Cubic LiCdIn2 from first principles

LiCdIn2 was built from LiMgIn2 (F-43m; itself made from LiIn by substitution) by replacing Mg by Cd.

How was it computed?
VASP relaxed the cell in PBEsol, with PBE PAW potentials (Li_sv, Cd, In_d), a 520 eV cutoff, Gaussian smearing of 0.1 eV. A copy was also relaxed with the machine-learned potential PET-MAD-S 1.6.

Computing times, on virtual CPUs of a shared server
Method | k-points | One run
PBEsol (VASP) | 10×10×10 | 58 s on 1 CPU
rSCAN (VASP) | 10×10×10 | 2.1 min on 2 CPUs
PET-MAD-S 1.6 | n/a | under 1 s on 1 CPU
One run is the wall time to compute the 4-atom cell from scratch, at fixed geometry with those k-points, plus any analysis of its bands, orbitals and charges, which differs between methods.

A machine-learned potential finds that this structure, once disturbed, distorts and gains at least 40 meV per atom. The density of states is a broadened average over interpolated bands, and can be 20% or more from the value at the Fermi level itself. The Fermi velocity is from interpolated bands, which at times puts it 10 to 20% too low.

Where are the atoms?
data_LiCdIn2
_symmetry_space_group_name_H-M 'F-43m'
_symmetry_Int_Tables_number 216
_cell_length_a 7.059
_cell_length_b 7.059
_cell_length_c 7.059
_cell_angle_alpha 90
_cell_angle_beta 90
_cell_angle_gamma 90
loop_
_atom_site_label
_atom_site_fract_x
_atom_site_fract_y
_atom_site_fract_z
Li1 0 0 0.5
Cd1 0.25 0.25 0.75
In1 0 0 0
In2 0.25 0.25 0.25

What does the calculation predict?
Property | Method and value
Formation energy (eV/atom) | PBEsol gives −0.106, PET-MAD-S 1.6 gives −0.126
Volume per atom (Å³) | PBEsol gives 21.98, PET-MAD-S 1.6 gives 22.35
Density of states at E_F (states/eV per atom) | PBEsol gives 0.46
Mean Fermi velocity (10⁵ m/s) | PBEsol gives 10.1

It has no band gap in PBEsol. With 13×13×13 k-points in place of 10×10×10, PBEsol gives a density of states at E_F of 0.41 states/eV per atom and a mean Fermi velocity of 11.0 × 10⁵ m/s. Local-orbital revPBE in the program SIESTA disagrees on the volume per atom, giving 24.32 Å³.

What is known of its stability?
At 0 K, PET-MAD-S 1.6 finds it unstable against strain.